Relaxed structures: YSc3O6

In YSc3O6, a fraction x of the Sc atoms was replaced by Al. Every composition used one cell of 10 atoms with 3 of these sites, and the atoms and the lattice relaxed.

YSc3O6 (R-3), relaxed in r2SCAN+D3(BJ)-ATM:
{"group": "R-3", "cell": {"a": 5.535, "c": 14.76}, "sites": [["O", "18f", 0.0036, 0.2945, 0.4069], ["Sc", "3b", 0, 0, 0.5], ["Sc", "6c", 0, 0, 0.3012], ["Y", "3a", 0, 0, 0]]}

YSc2AlO6 (R3), relaxed in r2SCAN:
{"group": "R3", "cell": {"a": 5.37, "c": 14.872}, "sites": [["Al", "3a", 0, 0, 0.6865], ["O", "9b", 0.0056, 0.2898, 0.5955], ["O", "9b", 0.0087, 0.6217, 0.0722], ["Sc", "3a", 0, 0, 0.3004], ["Sc", "3a", 0, 0, 0.4982], ["Y", "3a", 0, 0, 0.0117]]}

YSc2AlO6 (R3), relaxed in PBEsol:
{"group": "R3", "cell": {"a": 5.353, "c": 14.814}, "sites": [["Al", "3a", 0, 0, 0.3138], ["O", "9b", 0.0489, 0.3756, 0.0712], ["O", "9b", 0.054, 0.7101, 0.2609], ["Sc", "3a", 0, 0, 0.5019], ["Sc", "3a", 0, 0, 0.6997], ["Y", "3a", 0, 0, 0.9879]]}

YSc2AlO6 (R3), relaxed in r2SCAN+D3(BJ)-ATM:
{"group": "R3", "cell": {"a": 5.36, "c": 14.823}, "sites": [["Al", "3a", 0, 0, 0.6866], ["O", "9b", 0.0061, 0.2903, 0.5953], ["O", "9b", 0.0084, 0.6214, 0.0724], ["Sc", "3a", 0, 0, 0.3001], ["Sc", "3a", 0, 0, 0.4981], ["Y", "3a", 0, 0, 0.0121]]}

YScAl2O6 (R-3), relaxed in PBEsol:
{"group": "R-3", "cell": {"a": 5.207, "c": 14.899}, "sites": [["Al", "6c", 0, 0, 0.3133], ["O", "18f", 0.0176, 0.6313, 0.0709], ["Sc", "3b", 0, 0, 0.5], ["Y", "3a", 0, 0, 0]]}

YAl3O6 (R-3), relaxed in r2SCAN+D3(BJ)-ATM:
{"group": "R-3", "cell": {"a": 5.139, "c": 13.662}, "sites": [["Al", "3b", 0, 0, 0.5], ["Al", "6c", 0, 0, 0.3072], ["O", "18f", 0.0276, 0.6314, 0.0778], ["Y", "3a", 0, 0, 0]]}
